Relaxed structures: C6H3F5O3Se

Hydrostatic pressure was applied to C6H3F5O3Se. The atoms and the lattice relaxed at each pressure.

C6H3F5O3Se (P-1), relaxed in r2SCAN+D3(BJ) (our DFT code) (doubtful: two programs disagree under rVV10):
{"group": "P-1", "cell": {"a": 4.622, "b": 5.194, "c": 17.018, "alpha": 83.53, "beta": 87.35, "gamma": 83.88}, "sites": [["C", "2i", 0.2141, 0.3672, 0.2084], ["C", "2i", 0.22, 0.453, 0.1282], ["C", "2i", 0.366, 0.4789, 0.2616], ["C", "2i", 0.3837, 0.6555, 0.1006], ["C", "2i", 0.4581, 0.2326, 0.8471], ["C", "2i", 0.4695, 0.3205, 0.7671], ["F", "2i", 0.056, 0.1711, 0.2336], ["F", "2i", 0.0716, 0.3439, 0.078], ["F", "2i", 0.2987, 0.0409, 0.8745], ["F", "2i", 0.3183, 0.2062, 0.7186], ["F", "2i", 0.3892, 0.7436, 0.0246], ["H", "2i", 0.0782, 0.2558, 0.5533], ["H", "2i", 0.2816, 0.8905, 0.5781], ["H", "2i", 0.42, 0.2488, 0.5541], ["O", "2i", 0.2599, 0.65, 0.4092], ["O", "2i", 0.2619, 0.1656, 0.5337], ["O", "2i", 0.3045, 0.7116, 0.6109], ["Se", "2i", 0.3201, 0.3625, 0.3751]]}

C6H3F5O3Se (P-1), relaxed in rVV10 (our DFT code) (doubtful: two programs disagree under rVV10):
{"group": "P-1", "cell": {"a": 4.596, "b": 5.237, "c": 17.164, "alpha": 83.74, "beta": 87.53, "gamma": 83.66}, "sites": [["C", "2i", 0.2167, 0.3678, 0.2068], ["C", "2i", 0.2202, 0.4536, 0.1269], ["C", "2i", 0.3687, 0.4806, 0.26], ["C", "2i", 0.3822, 0.6573, 0.0996], ["C", "2i", 0.4586, 0.2303, 0.8481], ["C", "2i", 0.468, 0.3183, 0.7684], ["F", "2i", 0.0598, 0.1679, 0.2323], ["F", "2i", 0.0701, 0.3421, 0.0763], ["F", "2i", 0.2987, 0.0361, 0.8754], ["F", "2i", 0.314, 0.2022, 0.7194], ["F", "2i", 0.3856, 0.7463, 0.0232], ["H", "2i", 0.0705, 0.2576, 0.5506], ["H", "2i", 0.2714, 0.8905, 0.5777], ["H", "2i", 0.418, 0.2483, 0.5524], ["O", "2i", 0.2574, 0.1684, 0.5302], ["O", "2i", 0.265, 0.6561, 0.4084], ["O", "2i", 0.29, 0.7164, 0.6125], ["Se", "2i", 0.321, 0.3638, 0.3744]]}

C6H3F5O3Se (P-1), relaxed in optPBE-vdW (VASP):
{"group": "P-1", "cell": {"a": 4.658, "b": 5.223, "c": 17.245, "alpha": 83.96, "beta": 87.87, "gamma": 83.22}, "sites": [["C", "2i", 0.2176, 0.3693, 0.2061], ["C", "2i", 0.2199, 0.4545, 0.1266], ["C", "2i", 0.3697, 0.4804, 0.2593], ["C", "2i", 0.3799, 0.6571, 0.0996], ["C", "2i", 0.4601, 0.2327, 0.8482], ["C", "2i", 0.468, 0.3204, 0.769], ["F", "2i", 0.0605, 0.1707, 0.2315], ["F", "2i", 0.0697, 0.3432, 0.0761], ["F", "2i", 0.3002, 0.0398, 0.8754], ["F", "2i", 0.3128, 0.2055, 0.72], ["F", "2i", 0.381, 0.7475, 0.0235], ["H", "2i", 0.0698, 0.2566, 0.551], ["H", "2i", 0.2754, 0.891, 0.5781], ["H", "2i", 0.4126, 0.2497, 0.5525], ["O", "2i", 0.255, 0.1689, 0.5305], ["O", "2i", 0.2653, 0.6588, 0.4068], ["O", "2i", 0.2956, 0.7167, 0.6129], ["Se", "2i", 0.3217, 0.3654, 0.3731]]}

C6H3F5O3Se (P-1), relaxed in r2SCAN+rVV10 (our DFT code):
{"group": "P-1", "cell": {"a": 4.608, "b": 5.12, "c": 16.933, "alpha": 83.98, "beta": 87.36, "gamma": 83.58}, "sites": [["C", "2i", 0.212, 0.3655, 0.2069], ["C", "2i", 0.2178, 0.4522, 0.1265], ["C", "2i", 0.366, 0.4771, 0.2606], ["C", "2i", 0.3831, 0.6558, 0.0993], ["C", "2i", 0.4565, 0.2326, 0.848], ["C", "2i", 0.4678, 0.3214, 0.7678], ["F", "2i", 0.052, 0.1687, 0.2321], ["F", "2i", 0.0678, 0.3428, 0.0759], ["F", "2i", 0.2952, 0.0402, 0.8753], ["F", "2i", 0.3154, 0.2067, 0.7187], ["F", "2i", 0.3882, 0.7455, 0.0231], ["H", "2i", 0.0789, 0.2592, 0.5525], ["H", "2i", 0.2797, 0.8918, 0.5777], ["H", "2i", 0.4228, 0.2496, 0.5531], ["O", "2i", 0.2568, 0.6533, 0.4085], ["O", "2i", 0.2633, 0.1672, 0.5323], ["O", "2i", 0.3029, 0.7124, 0.6116], ["Se", "2i", 0.32, 0.3603, 0.3743]]}

C6H3F5O3Se (P-1), relaxed in HSE06+D3(BJ) (our DFT code):
{"group": "P-1", "cell": {"a": 4.609, "b": 5.395, "c": 17.297, "alpha": 81.04, "beta": 86.78, "gamma": 84.5}, "sites": [["C", "2i", 0.2041, 0.3672, 0.2154], ["C", "2i", 0.2134, 0.45, 0.1354], ["C", "2i", 0.3471, 0.4821, 0.2663], ["C", "2i", 0.3711, 0.6521, 0.1058], ["C", "2i", 0.48, 0.2328, 0.8442], ["C", "2i", 0.4936, 0.3179, 0.7645], ["F", "2i", 0.0543, 0.1715, 0.2423], ["F", "2i", 0.0747, 0.3383, 0.0875], ["F", "2i", 0.3268, 0.042, 0.8731], ["F", "2i", 0.3483, 0.2029, 0.7189], ["F", "2i", 0.3807, 0.7351, 0.0301], ["H", "2i", 0.0863, 0.2525, 0.5573], ["H", "2i", 0.2977, 0.8922, 0.58], ["H", "2i", 0.4276, 0.2509, 0.5573], ["O", "2i", 0.2553, 0.6385, 0.4108], ["O", "2i", 0.2699, 0.1673, 0.5393], ["O", "2i", 0.3219, 0.713, 0.6096], ["Se", "2i", 0.3058, 0.3652, 0.379]]}

C6H3F5O3Se (P-1), at 0.5 GPa, relaxed in r2SCAN+D3(BJ) (our DFT code) (doubtful: two programs disagree under rVV10):
{"group": "P-1", "cell": {"a": 4.599, "b": 5.101, "c": 16.9, "alpha": 84.11, "beta": 87.31, "gamma": 83.57}, "sites": [["C", "2i", 0.2119, 0.3653, 0.207], ["C", "2i", 0.2173, 0.4525, 0.1265], ["C", "2i", 0.3668, 0.4768, 0.2607], ["C", "2i", 0.3831, 0.6564, 0.0993], ["C", "2i", 0.4554, 0.2323, 0.8479], ["C", "2i", 0.4664, 0.3214, 0.7677], ["F", "2i", 0.0514, 0.1684, 0.2322], ["F", "2i", 0.0664, 0.3434, 0.0758], ["F", "2i", 0.2933, 0.04, 0.8753], ["F", "2i", 0.3131, 0.207, 0.7185], ["F", "2i", 0.3877, 0.7467, 0.0231], ["H", "2i", 0.0773, 0.2591, 0.5524], ["H", "2i", 0.2792, 0.8931, 0.5774], ["H", "2i", 0.4218, 0.2503, 0.553], ["O", "2i", 0.2575, 0.6539, 0.4088], ["O", "2i", 0.2624, 0.1675, 0.532], ["O", "2i", 0.3023, 0.7133, 0.6114], ["Se", "2i", 0.3204, 0.3598, 0.3744]]}

C6H3F5O3Se (P-1), at 0.5 GPa, relaxed in rVV10 (our DFT code) (doubtful: two programs disagree under rVV10):
{"group": "P-1", "cell": {"a": 4.573, "b": 5.145, "c": 17.044, "alpha": 84.47, "beta": 87.42, "gamma": 83.22}, "sites": [["C", "2i", 0.2217, 0.3645, 0.2052], ["C", "2i", 0.2225, 0.4524, 0.1252], ["C", "2i", 0.3778, 0.4765, 0.2587], ["C", "2i", 0.3859, 0.6576, 0.0982], ["C", "2i", 0.45, 0.2315, 0.8492], ["C", "2i", 0.4572, 0.3212, 0.7694], ["F", "2i", 0.0627, 0.1639, 0.2306], ["F", "2i", 0.0686, 0.3417, 0.0742], ["F", "2i", 0.2878, 0.0367, 0.8765], ["F", "2i", 0.3004, 0.2055, 0.7198], ["F", "2i", 0.3858, 0.7498, 0.0219], ["H", "2i", 0.0649, 0.2612, 0.5494], ["H", "2i", 0.2623, 0.8931, 0.5769], ["H", "2i", 0.415, 0.2497, 0.5515], ["O", "2i", 0.2539, 0.1704, 0.5283], ["O", "2i", 0.2684, 0.6599, 0.4075], ["O", "2i", 0.2805, 0.7189, 0.6129], ["Se", "2i", 0.3284, 0.3602, 0.3734]]}

C6H3F5O3Se (P-1), at 0.5 GPa, relaxed in optPBE-vdW (VASP):
{"group": "P-1", "cell": {"a": 4.628, "b": 5.138, "c": 17.17, "alpha": 84.29, "beta": 88.15, "gamma": 82.72}, "sites": [["C", "2i", 0.221, 0.3694, 0.2052], ["C", "2i", 0.2226, 0.4552, 0.1255], ["C", "2i", 0.3759, 0.4804, 0.2587], ["C", "2i", 0.3846, 0.6587, 0.0988], ["C", "2i", 0.4522, 0.2315, 0.8487], ["C", "2i", 0.4597, 0.3197, 0.7693], ["F", "2i", 0.0611, 0.1707, 0.2306], ["F", "2i", 0.0694, 0.3441, 0.0746], ["F", "2i", 0.2897, 0.0387, 0.8759], ["F", "2i", 0.3026, 0.2046, 0.7197], ["F", "2i", 0.3843, 0.7507, 0.0225], ["H", "2i", 0.065, 0.2595, 0.5496], ["H", "2i", 0.2681, 0.8919, 0.5765], ["H", "2i", 0.4108, 0.25, 0.5516], ["O", "2i", 0.252, 0.1711, 0.5284], ["O", "2i", 0.2663, 0.6654, 0.4061], ["O", "2i", 0.2884, 0.7167, 0.6122], ["Se", "2i", 0.3262, 0.3652, 0.3725]]}

C6H3F5O3Se (P-1), at 0.5 GPa, relaxed in HSE06+D3(BJ) (our DFT code):
{"group": "P-1", "cell": {"a": 4.577, "b": 5.284, "c": 17.029, "alpha": 82.38, "beta": 86.88, "gamma": 84.33}, "sites": [["C", "2i", 0.208, 0.365, 0.2113], ["C", "2i", 0.2152, 0.4509, 0.1308], ["C", "2i", 0.3562, 0.4782, 0.2638], ["C", "2i", 0.3762, 0.6543, 0.1024], ["C", "2i", 0.4689, 0.2328, 0.846], ["C", "2i", 0.481, 0.3206, 0.7658], ["F", "2i", 0.0543, 0.1685, 0.2372], ["F", "2i", 0.0713, 0.341, 0.0814], ["F", "2i", 0.312, 0.0412, 0.874], ["F", "2i", 0.3317, 0.2069, 0.7185], ["F", "2i", 0.3831, 0.7413, 0.0264], ["H", "2i", 0.0799, 0.2557, 0.5554], ["H", "2i", 0.2893, 0.8959, 0.5791], ["H", "2i", 0.4244, 0.2526, 0.5559], ["O", "2i", 0.2587, 0.6411, 0.4103], ["O", "2i", 0.2655, 0.1685, 0.5366], ["O", "2i", 0.313, 0.7165, 0.6106], ["Se", "2i", 0.3123, 0.3608, 0.3772]]}

C6H3F5O3Se (P-1), at 0.5 GPa, relaxed in PBEsol+D3 (SIESTA):
{"group": "P-1", "cell": {"a": 4.39, "b": 5.16, "c": 16.804, "alpha": 84.75, "beta": 86.29, "gamma": 83.24}, "sites": [["C", "2i", 0.2152, 0.356, 0.2081], ["C", "2i", 0.2155, 0.4469, 0.1259], ["C", "2i", 0.3768, 0.4715, 0.2628], ["C", "2i", 0.384, 0.6584, 0.0984], ["C", "2i", 0.4461, 0.2274, 0.8477], ["C", "2i", 0.4532, 0.3199, 0.7657], ["F", "2i", 0.0558, 0.1535, 0.2339], ["F", "2i", 0.0592, 0.3365, 0.0744], ["F", "2i", 0.2825, 0.0309, 0.8758], ["F", "2i", 0.2955, 0.2038, 0.7155], ["F", "2i", 0.3853, 0.751, 0.0213], ["H", "2i", 0.0273, 0.2755, 0.5574], ["H", "2i", 0.2562, 0.9757, 0.5678], ["H", "2i", 0.4277, 0.2666, 0.558], ["O", "2i", 0.2469, 0.1794, 0.5373], ["O", "2i", 0.2673, 0.7379, 0.6074], ["O", "2i", 0.2777, 0.6514, 0.4154], ["Se", "2i", 0.3407, 0.3414, 0.3775]]}

C6H3F5O3Se (P-1), at 1 GPa, relaxed in r2SCAN+D3(BJ) (our DFT code) (doubtful: two programs disagree under rVV10):
{"group": "P-1", "cell": {"a": 4.571, "b": 5.021, "c": 16.822, "alpha": 84.64, "beta": 87.56, "gamma": 83.04}, "sites": [["C", "2i", 0.2167, 0.3641, 0.2057], ["C", "2i", 0.2199, 0.4523, 0.1252], ["C", "2i", 0.375, 0.4754, 0.2597], ["C", "2i", 0.3866, 0.6574, 0.0983], ["C", "2i", 0.4478, 0.2322, 0.8487], ["C", "2i", 0.457, 0.322, 0.7683], ["F", "2i", 0.0544, 0.167, 0.2309], ["F", "2i", 0.0661, 0.3433, 0.0741], ["F", "2i", 0.2841, 0.0397, 0.8761], ["F", "2i", 0.3013, 0.2076, 0.7186], ["F", "2i", 0.3881, 0.7498, 0.0221], ["H", "2i", 0.0706, 0.2618, 0.5508], ["H", "2i", 0.2704, 0.8948, 0.576], ["H", "2i", 0.4178, 0.2507, 0.552], ["O", "2i", 0.2576, 0.1694, 0.5298], ["O", "2i", 0.2611, 0.6594, 0.4078], ["O", "2i", 0.2931, 0.7148, 0.6112], ["Se", "2i", 0.3273, 0.3588, 0.3734]]}

C6H3F5O3Se (P-1), at 1 GPa, relaxed in rVV10 (our DFT code) (doubtful: two programs disagree under rVV10):
{"group": "P-1", "cell": {"a": 4.557, "b": 5.062, "c": 16.958, "alpha": 85.08, "beta": 87.38, "gamma": 82.78}, "sites": [["C", "2i", 0.224, 0.4515, 0.124], ["C", "2i", 0.2256, 0.3618, 0.2041], ["C", "2i", 0.3852, 0.473, 0.2579], ["C", "2i", 0.3882, 0.6581, 0.0973], ["C", "2i", 0.4433, 0.2324, 0.8499], ["C", "2i", 0.4485, 0.3237, 0.77], ["F", "2i", 0.0648, 0.1606, 0.2295], ["F", "2i", 0.0667, 0.3416, 0.0727], ["F", "2i", 0.2795, 0.0373, 0.8773], ["F", "2i", 0.2892, 0.2084, 0.72], ["F", "2i", 0.3847, 0.7533, 0.021], ["H", "2i", 0.0606, 0.2644, 0.5483], ["H", "2i", 0.2548, 0.8948, 0.5761], ["H", "2i", 0.4126, 0.2508, 0.5507], ["O", "2i", 0.2512, 0.1724, 0.5266], ["O", "2i", 0.2707, 0.6639, 0.4067], ["O", "2i", 0.2728, 0.721, 0.6131], ["Se", "2i", 0.3344, 0.3574, 0.3725]]}

C6H3F5O3Se (P-1), at 1 GPa, relaxed in optPBE-vdW (VASP):
{"group": "P-1", "cell": {"a": 4.606, "b": 5.068, "c": 17.064, "alpha": 84.92, "beta": 87.94, "gamma": 82.37}, "sites": [["C", "2i", 0.2248, 0.4536, 0.1244], ["C", "2i", 0.2258, 0.3656, 0.2042], ["C", "2i", 0.3842, 0.4757, 0.258], ["C", "2i", 0.3876, 0.6586, 0.098], ["C", "2i", 0.445, 0.2332, 0.8493], ["C", "2i", 0.4503, 0.3233, 0.7698], ["F", "2i", 0.0644, 0.1662, 0.2296], ["F", "2i", 0.0685, 0.3436, 0.0732], ["F", "2i", 0.2809, 0.0398, 0.8766], ["F", "2i", 0.2907, 0.2088, 0.7198], ["F", "2i", 0.3838, 0.7537, 0.0218], ["H", "2i", 0.0603, 0.263, 0.5485], ["H", "2i", 0.261, 0.8949, 0.5757], ["H", "2i", 0.4084, 0.252, 0.5509], ["O", "2i", 0.2495, 0.1735, 0.5269], ["O", "2i", 0.2693, 0.6674, 0.4056], ["O", "2i", 0.2805, 0.7202, 0.6124], ["Se", "2i", 0.3324, 0.3613, 0.3719]]}

C6H3F5O3Se (P-1), at 1 GPa, relaxed in HSE06+D3(BJ) (our DFT code):
{"group": "P-1", "cell": {"a": 4.547, "b": 5.194, "c": 16.895, "alpha": 83.2, "beta": 87.11, "gamma": 83.98}, "sites": [["C", "2i", 0.2131, 0.3636, 0.2092], ["C", "2i", 0.2187, 0.4508, 0.1286], ["C", "2i", 0.3648, 0.4765, 0.2626], ["C", "2i", 0.3814, 0.6556, 0.1009], ["C", "2i", 0.4595, 0.2323, 0.8467], ["C", "2i", 0.4703, 0.3213, 0.7664], ["F", "2i", 0.0572, 0.1663, 0.2348], ["F", "2i", 0.0715, 0.3413, 0.0784], ["F", "2i", 0.3005, 0.04, 0.8744], ["F", "2i", 0.3187, 0.2075, 0.7181], ["F", "2i", 0.3857, 0.745, 0.0248], ["H", "2i", 0.0735, 0.258, 0.5537], ["H", "2i", 0.2807, 0.8977, 0.5778], ["H", "2i", 0.4211, 0.2527, 0.5546], ["O", "2i", 0.261, 0.1694, 0.5342], ["O", "2i", 0.2621, 0.6455, 0.4098], ["O", "2i", 0.304, 0.7181, 0.6107], ["Se", "2i", 0.319, 0.3589, 0.3761]]}

C6H3F5O3Se (P-1), at 1 GPa, relaxed in PBEsol+D3 (SIESTA):
{"group": "P-1", "cell": {"a": 4.379, "b": 5.113, "c": 16.626, "alpha": 85.92, "beta": 85.44, "gamma": 83.14}, "sites": [["C", "2i", 0.2185, 0.4445, 0.1245], ["C", "2i", 0.2245, 0.3494, 0.2065], ["C", "2i", 0.3865, 0.6577, 0.0974], ["C", "2i", 0.3919, 0.4624, 0.2613], ["C", "2i", 0.4366, 0.2314, 0.8488], ["C", "2i", 0.438, 0.3276, 0.7668], ["F", "2i", 0.0572, 0.3367, 0.0727], ["F", "2i", 0.0647, 0.1461, 0.2322], ["F", "2i", 0.2726, 0.0343, 0.877], ["F", "2i", 0.2767, 0.2135, 0.7161], ["F", "2i", 0.3809, 0.7551, 0.0206], ["H", "2i", 0.0212, 0.2791, 0.5565], ["H", "2i", 0.2474, 0.9778, 0.5674], ["H", "2i", 0.423, 0.2687, 0.5573], ["O", "2i", 0.2427, 0.18, 0.5362], ["O", "2i", 0.2548, 0.7424, 0.6083], ["O", "2i", 0.2847, 0.6483, 0.4157], ["Se", "2i", 0.3528, 0.3336, 0.3765]]}

C6H3F5O3Se (P-1), at 1.5 GPa, relaxed in r2SCAN+D3(BJ) (our DFT code):
{"group": "P-1", "cell": {"a": 4.537, "b": 4.966, "c": 16.786, "alpha": 84.75, "beta": 88.14, "gamma": 82.45}, "sites": [["C", "2i", 0.2226, 0.3629, 0.205], ["C", "2i", 0.2242, 0.451, 0.1243], ["C", "2i", 0.3825, 0.4751, 0.2592], ["C", "2i", 0.3907, 0.6572, 0.0976], ["C", "2i", 0.4415, 0.2318, 0.8491], ["C", "2i", 0.4492, 0.3215, 0.7686], ["F", "2i", 0.0597, 0.1653, 0.2303], ["F", "2i", 0.0685, 0.3412, 0.0729], ["F", "2i", 0.2774, 0.0389, 0.8766], ["F", "2i", 0.2926, 0.2061, 0.7185], ["F", "2i", 0.3898, 0.7507, 0.0213], ["H", "2i", 0.0638, 0.2652, 0.5495], ["H", "2i", 0.2596, 0.8957, 0.5744], ["H", "2i", 0.4142, 0.2505, 0.5515], ["O", "2i", 0.2524, 0.1721, 0.528], ["O", "2i", 0.2644, 0.6646, 0.4066], ["O", "2i", 0.2826, 0.7148, 0.6102], ["Se", "2i", 0.3343, 0.3589, 0.3729]]}

C6H3F5O3Se (P-1), at 1.5 GPa, relaxed in rVV10 (our DFT code):
{"group": "P-1", "cell": {"a": 4.541, "b": 4.995, "c": 16.894, "alpha": 85.49, "beta": 87.46, "gamma": 82.38}, "sites": [["C", "2i", 0.2252, 0.4503, 0.1231], ["C", "2i", 0.228, 0.3596, 0.2033], ["C", "2i", 0.39, 0.4707, 0.2572], ["C", "2i", 0.3901, 0.6581, 0.0967], ["C", "2i", 0.4386, 0.2332, 0.8504], ["C", "2i", 0.4426, 0.3253, 0.7704], ["F", "2i", 0.0657, 0.1582, 0.2288], ["F", "2i", 0.0663, 0.3404, 0.0716], ["F", "2i", 0.2732, 0.038, 0.8779], ["F", "2i", 0.2817, 0.21, 0.7201], ["F", "2i", 0.3846, 0.7553, 0.0204], ["H", "2i", 0.0571, 0.2672, 0.5474], ["H", "2i", 0.2491, 0.8963, 0.5753], ["H", "2i", 0.4108, 0.2518, 0.5501], ["O", "2i", 0.2491, 0.1743, 0.5253], ["O", "2i", 0.267, 0.7227, 0.6131], ["O", "2i", 0.2721, 0.6673, 0.4061], ["Se", "2i", 0.3386, 0.3552, 0.3719]]}

C6H3F5O3Se (P-1), at 1.5 GPa, relaxed in optPBE-vdW (VASP):
{"group": "P-1", "cell": {"a": 4.591, "b": 5.008, "c": 16.974, "alpha": 85.45, "beta": 87.71, "gamma": 82.1}, "sites": [["C", "2i", 0.2248, 0.4511, 0.1237], ["C", "2i", 0.2276, 0.3612, 0.2035], ["C", "2i", 0.3878, 0.6576, 0.0974], ["C", "2i", 0.3885, 0.4706, 0.2574], ["C", "2i", 0.4414, 0.2355, 0.8498], ["C", "2i", 0.4451, 0.3274, 0.7702], ["F", "2i", 0.0652, 0.161, 0.2289], ["F", "2i", 0.0666, 0.3414, 0.0721], ["F", "2i", 0.2763, 0.0415, 0.8772], ["F", "2i", 0.2837, 0.2134, 0.7198], ["F", "2i", 0.3814, 0.7558, 0.0213], ["H", "2i", 0.0578, 0.2665, 0.548], ["H", "2i", 0.2568, 0.8979, 0.5753], ["H", "2i", 0.4076, 0.2547, 0.5503], ["O", "2i", 0.2486, 0.176, 0.5259], ["O", "2i", 0.27, 0.6683, 0.4054], ["O", "2i", 0.2758, 0.7234, 0.6126], ["Se", "2i", 0.3357, 0.3568, 0.3716]]}

C6H3F5O3Se (P-1), at 1.5 GPa, relaxed in r2SCAN+rVV10 (our DFT code):
{"group": "P-1", "cell": {"a": 4.534, "b": 4.901, "c": 16.727, "alpha": 85.32, "beta": 87.99, "gamma": 82.1}, "sites": [["C", "2i", 0.2231, 0.3613, 0.204], ["C", "2i", 0.2234, 0.4506, 0.1233], ["C", "2i", 0.3857, 0.4727, 0.2584], ["C", "2i", 0.3909, 0.6577, 0.0968], ["C", "2i", 0.4384, 0.2324, 0.8498], ["C", "2i", 0.4449, 0.3233, 0.7693], ["F", "2i", 0.0585, 0.1637, 0.2293], ["F", "2i", 0.0658, 0.3413, 0.0717], ["F", "2i", 0.2726, 0.0396, 0.8774], ["F", "2i", 0.2865, 0.2084, 0.7188], ["F", "2i", 0.3882, 0.7533, 0.0206], ["H", "2i", 0.0623, 0.2678, 0.5486], ["H", "2i", 0.2568, 0.8966, 0.5741], ["H", "2i", 0.4138, 0.2517, 0.5506], ["O", "2i", 0.2521, 0.1736, 0.5265], ["O", "2i", 0.2642, 0.668, 0.4061], ["O", "2i", 0.2795, 0.7165, 0.6109], ["Se", "2i", 0.3367, 0.3566, 0.372]]}

C6H3F5O3Se (P-1), at 1.5 GPa, relaxed in HSE06+D3(BJ) (our DFT code):
{"group": "P-1", "cell": {"a": 4.526, "b": 5.132, "c": 16.794, "alpha": 83.53, "beta": 87.1, "gamma": 83.76}, "sites": [["C", "2i", 0.2139, 0.3626, 0.2082], ["C", "2i", 0.2185, 0.4512, 0.1273], ["C", "2i", 0.368, 0.4752, 0.2619], ["C", "2i", 0.3828, 0.6571, 0.0998], ["C", "2i", 0.4555, 0.2314, 0.8475], ["C", "2i", 0.4657, 0.3215, 0.7669], ["F", "2i", 0.0562, 0.1645, 0.2338], ["F", "2i", 0.0691, 0.342, 0.0767], ["F", "2i", 0.2946, 0.0385, 0.8752], ["F", "2i", 0.3125, 0.2078, 0.7181], ["F", "2i", 0.386, 0.7482, 0.0235], ["H", "2i", 0.0719, 0.2605, 0.5529], ["H", "2i", 0.2768, 0.899, 0.577], ["H", "2i", 0.4219, 0.2534, 0.554], ["O", "2i", 0.2607, 0.1709, 0.5329], ["O", "2i", 0.2614, 0.6484, 0.4094], ["O", "2i", 0.3, 0.7183, 0.6105], ["Se", "2i", 0.321, 0.3571, 0.3757]]}

C6H3F5O3Se (P-1), at 1.5 GPa, relaxed in PBEsol+D3 (SIESTA):
{"group": "P-1", "cell": {"a": 4.376, "b": 5.046, "c": 16.564, "alpha": 86.32, "beta": 85.78, "gamma": 82.79}, "sites": [["C", "2i", 0.2205, 0.4451, 0.1237], ["C", "2i", 0.2274, 0.3495, 0.2058], ["C", "2i", 0.3898, 0.6589, 0.0969], ["C", "2i", 0.3974, 0.4624, 0.2608], ["C", "2i", 0.4307, 0.2305, 0.849], ["C", "2i", 0.4312, 0.3271, 0.7669], ["F", "2i", 0.0573, 0.3377, 0.0715], ["F", "2i", 0.0654, 0.1468, 0.2317], ["F", "2i", 0.2653, 0.0336, 0.8773], ["F", "2i", 0.2686, 0.2132, 0.7156], ["F", "2i", 0.3828, 0.7576, 0.0201], ["H", "2i", 0.0186, 0.2786, 0.5552], ["H", "2i", 0.2446, 0.9744, 0.5656], ["H", "2i", 0.4209, 0.2672, 0.5562], ["O", "2i", 0.2409, 0.1796, 0.5341], ["O", "2i", 0.2505, 0.7411, 0.6076], ["O", "2i", 0.2857, 0.6543, 0.4149], ["Se", "2i", 0.3564, 0.334, 0.376]]}
